Relaxed structures: TiNiCu2

Biaxial strain was applied to TiNiCu2 in the (001) plane. Positive strain is tensile. Indices refer to the conventional cell of the ordered crystal (P21/m). The atoms and the rest of the lattice relaxed, so that the only stress is the imposed one.

TiNiCu2 (P21/m), relaxed in HSE06:
{"group": "P2_1/m", "cell": {"a": 5.18, "b": 3.734, "c": 5.635, "beta": 112.21}, "sites": [["Cu", "2e", 0.0733, 0.25, 0.3884], ["Cu", "2e", 0.4257, 0.75, 0.6283], ["Ni", "2e", 0.2871, 0.25, 0.887], ["Ti", "2e", 0.2244, 0.75, 0.1207]]}

TiNiCu2 (P21/m), -1% biaxial strain in the (001) plane, relaxed in r2SCAN:
{"group": "P2_1/m", "cell": {"a": 5.049, "b": 3.731, "c": 5.601, "beta": 112.02}, "sites": [["Cu", "2e", 0.0753, 0.25, 0.3914], ["Cu", "2e", 0.4261, 0.75, 0.6299], ["Ni", "2e", 0.2865, 0.25, 0.8807], ["Ti", "2e", 0.223, 0.75, 0.126]]}

TiNiCu2 (P21/m), -1% biaxial strain in the (001) plane, relaxed in PBEsol:
{"group": "P2_1/m", "cell": {"a": 5.018, "b": 3.717, "c": 5.587, "beta": 112.31}, "sites": [["Cu", "2e", 0.0745, 0.25, 0.3901], ["Cu", "2e", 0.4271, 0.75, 0.63], ["Ni", "2e", 0.2875, 0.25, 0.8797], ["Ti", "2e", 0.2223, 0.75, 0.1263]]}

TiNiCu2 (P21/m), -1% biaxial strain in the (001) plane, relaxed in HSE06:
{"group": "P2_1/m", "cell": {"a": 5.129, "b": 3.696, "c": 5.69, "beta": 112.3}, "sites": [["Cu", "2e", 0.0722, 0.25, 0.3873], ["Cu", "2e", 0.4252, 0.75, 0.6269], ["Ni", "2e", 0.2881, 0.25, 0.8872], ["Ti", "2e", 0.2244, 0.75, 0.1219]]}

TiNiCu2 (P21/m), -0.5% biaxial strain in the (001) plane, relaxed in r2SCAN:
{"group": "P2_1/m", "cell": {"a": 5.075, "b": 3.75, "c": 5.573, "beta": 111.94}, "sites": [["Cu", "2e", 0.0756, 0.25, 0.3916], ["Cu", "2e", 0.4263, 0.75, 0.6306], ["Ni", "2e", 0.2857, 0.25, 0.8805], ["Ti", "2e", 0.223, 0.75, 0.1255]]}

TiNiCu2 (P21/m), -0.5% biaxial strain in the (001) plane, relaxed in PBEsol:
{"group": "P2_1/m", "cell": {"a": 5.043, "b": 3.736, "c": 5.56, "beta": 112.25}, "sites": [["Cu", "2e", 0.0749, 0.25, 0.3904], ["Cu", "2e", 0.4271, 0.75, 0.6307], ["Ni", "2e", 0.2867, 0.25, 0.8796], ["Ti", "2e", 0.2224, 0.75, 0.1258]]}

TiNiCu2 (P21/m), -0.5% biaxial strain in the (001) plane, relaxed in HSE06:
{"group": "P2_1/m", "cell": {"a": 5.155, "b": 3.715, "c": 5.658, "beta": 112.24}, "sites": [["Cu", "2e", 0.0729, 0.25, 0.3883], ["Cu", "2e", 0.4255, 0.75, 0.6276], ["Ni", "2e", 0.2876, 0.25, 0.887], ["Ti", "2e", 0.2242, 0.75, 0.1213]]}

TiNiCu2 (P21/m), +0.5% biaxial strain in the (001) plane, relaxed in r2SCAN:
{"group": "P2_1/m", "cell": {"a": 5.126, "b": 3.788, "c": 5.518, "beta": 111.71}, "sites": [["Cu", "2e", 0.0762, 0.25, 0.3919], ["Cu", "2e", 0.4266, 0.75, 0.632], ["Ni", "2e", 0.284, 0.25, 0.8802], ["Ti", "2e", 0.2231, 0.75, 0.1246]]}

TiNiCu2 (P21/m), +0.5% biaxial strain in the (001) plane, relaxed in PBEsol:
{"group": "P2_1/m", "cell": {"a": 5.094, "b": 3.773, "c": 5.507, "beta": 112.07}, "sites": [["Cu", "2e", 0.0756, 0.25, 0.3907], ["Cu", "2e", 0.4272, 0.75, 0.632], ["Ni", "2e", 0.2849, 0.25, 0.8794], ["Ti", "2e", 0.2228, 0.75, 0.125]]}

TiNiCu2 (P21/m), +0.5% biaxial strain in the (001) plane, relaxed in HSE06:
{"group": "P2_1/m", "cell": {"a": 5.207, "b": 3.752, "c": 5.609, "beta": 112.16}, "sites": [["Cu", "2e", 0.0738, 0.25, 0.389], ["Cu", "2e", 0.4259, 0.75, 0.6289], ["Ni", "2e", 0.2866, 0.25, 0.8869], ["Ti", "2e", 0.2242, 0.75, 0.1202]]}

TiNiCu2 (P21/m), +1% biaxial strain in the (001) plane, relaxed in r2SCAN:
{"group": "P2_1/m", "cell": {"a": 5.152, "b": 3.807, "c": 5.489, "beta": 111.55}, "sites": [["Cu", "2e", 0.0764, 0.25, 0.392], ["Cu", "2e", 0.4268, 0.75, 0.6328], ["Ni", "2e", 0.283, 0.25, 0.88], ["Ti", "2e", 0.2231, 0.75, 0.1242]]}

TiNiCu2 (P21/m), +1% biaxial strain in the (001) plane, relaxed in PBEsol:
{"group": "P2_1/m", "cell": {"a": 5.119, "b": 3.792, "c": 5.479, "beta": 111.91}, "sites": [["Cu", "2e", 0.0759, 0.25, 0.3908], ["Cu", "2e", 0.4273, 0.75, 0.6328], ["Ni", "2e", 0.2838, 0.25, 0.8792], ["Ti", "2e", 0.223, 0.75, 0.1246]]}

TiNiCu2 (P21/m), +1% biaxial strain in the (001) plane, relaxed in HSE06:
{"group": "P2_1/m", "cell": {"a": 5.233, "b": 3.771, "c": 5.586, "beta": 112.15}, "sites": [["Cu", "2e", 0.0744, 0.25, 0.3895], ["Cu", "2e", 0.426, 0.75, 0.6296], ["Ni", "2e", 0.2859, 0.25, 0.8868], ["Ti", "2e", 0.2241, 0.75, 0.1197]]}

TiNiCu2 (P21/m), +1% biaxial strain in the (001) plane, other dimensions held, relaxed in r2SCAN:
{"group": "P2_1/m", "cell": {"a": 5.152, "b": 3.807, "c": 5.554, "beta": 112.05}, "sites": [["Cu", "2e", 0.077, 0.25, 0.3922], ["Cu", "2e", 0.4258, 0.75, 0.6321], ["Ni", "2e", 0.2832, 0.25, 0.881], ["Ti", "2e", 0.224, 0.75, 0.1244]]}

TiNiCu2 (P21/m), +1% biaxial strain in the (001) plane, other dimensions held, relaxed in PBEsol:
{"group": "P2_1/m", "cell": {"a": 5.119, "b": 3.792, "c": 5.542, "beta": 112.38}, "sites": [["Cu", "2e", 0.0763, 0.25, 0.391], ["Cu", "2e", 0.4264, 0.75, 0.6322], ["Ni", "2e", 0.284, 0.25, 0.8801], ["Ti", "2e", 0.2237, 0.75, 0.1248]]}

TiNiCu2 (P21/m), +1% biaxial strain in the (001) plane, other dimensions held, relaxed in HSE06:
{"group": "P2_1/m", "cell": {"a": 5.233, "b": 3.771, "c": 5.643, "beta": 112.4}, "sites": [["Cu", "2e", 0.0742, 0.25, 0.3892], ["Cu", "2e", 0.4256, 0.75, 0.6289], ["Ni", "2e", 0.286, 0.25, 0.8879], ["Ti", "2e", 0.2247, 0.75, 0.1196]]}
